Relaxed structures: Ga2Se3

Films of Ga2Se3 with (0001) faces were cut to different thicknesses. Each has the bulk's composition, and bare surfaces. The in-plane lattice was held at the bulk's, and all atoms relaxed.

The (0001) surface of Ga2Se3 (P6122), 6.4 Å film, relaxed in PBEsol (GPAW):
10
Lattice="6.6865 0 0 -3.3433 5.7907 0 0 0 17.2202" pbc="T T F"
Se -0.972 2.004 6.48
Se 2.176 0.224 7.137
Se 2.176 3.784 7.137
Ga 4.621 0.236 7.586
Ga -2.066 3.772 7.586
Ga 2.066 0.236 9.634
Ga 2.066 3.772 9.634
Se 4.51 0.224 10.083
Se -2.176 3.784 10.083
Se 0.972 2.004 10.74

The (0001) surface of Ga2Se3 (P6122), 9.6 Å film, relaxed in PBEsol (GPAW):
15
Lattice="6.6865 0 0 -3.3433 5.7907 0 0 0 20.4123" pbc="T T F"
Se -0.963 1.911 6.64
Se 2.101 3.648 7.062
Se 2.157 0.107 7.177
Ga 4.427 3.694 7.446
Ga 4.639 0.029 7.588
Ga 2.078 0.268 9.616
Se 4.463 0.44 10.083
Se -2.248 3.893 10.206
Se 0.731 2.146 10.33
Ga 2.072 4.125 10.796
Ga 0.999 1.788 12.824
Ga -2.07 3.804 12.966
Se 2.172 3.976 13.236
Se 2.477 0.005 13.35
Se 5.513 1.789 13.773

The (0001) surface of Ga2Se3 (P6122), 12.8 Å film, relaxed in PBEsol (GPAW):
20
Lattice="6.6865 0 0 -3.3433 5.7907 0 0 0 23.6045" pbc="T T F"
Se -0.961 1.909 6.66
Se 2.104 3.61 7.059
Se 2.171 0.078 7.155
Ga 1.313 5.787 7.539
Ga 4.421 3.663 7.552
Ga 2.131 0.189 9.575
Se 4.519 0.366 10.072
Se -2.151 3.814 10.176
Se 0.813 2.075 10.378
Ga 2.197 4.063 10.74
Ga 0.923 1.857 12.865
Se 1.953 4.05 13.226
Se -1.036 5.747 13.429
Se 5.286 1.694 13.533
Ga 4.245 3.851 14.029
Ga 2.382 0.13 16.053
Ga -1.012 1.76 16.065
Se 4.361 3.872 16.45
Se 1.269 2.164 16.546
Se 1.21 5.668 16.945

The (0001) surface of Ga2Se3 (P6122), 16.0 Å film, relaxed in PBEsol (GPAW):
25
Lattice="6.6865 0 0 -3.3433 5.7907 0 0 0 26.7967" pbc="T T F"
Se -0.948 1.955 6.645
Se 2.115 3.661 7.05
Se 2.185 0.128 7.159
Ga 4.67 0.048 7.533
Ga 4.435 3.709 7.537
Ga 2.144 0.223 9.584
Se 4.533 0.405 10.075
Se -2.139 3.841 10.15
Se 0.81 2.118 10.355
Ga 2.211 4.095 10.707
Ga 1.027 1.826 12.82
Se 2.048 4.046 13.2
Se 2.422 0 13.398
Se 5.391 1.744 13.597
Ga 4.37 3.964 13.977
Ga 5.555 1.696 16.09
Se 4.153 3.673 16.441
Se 1.205 1.95 16.646
Se 1.19 5.386 16.722
Ga -1.199 5.567 17.212
Ga 1.092 2.081 19.259
Ga 1.327 5.743 19.264
Se -1.158 5.663 19.637
Se -1.228 2.129 19.747
Se 2.395 3.836 20.152
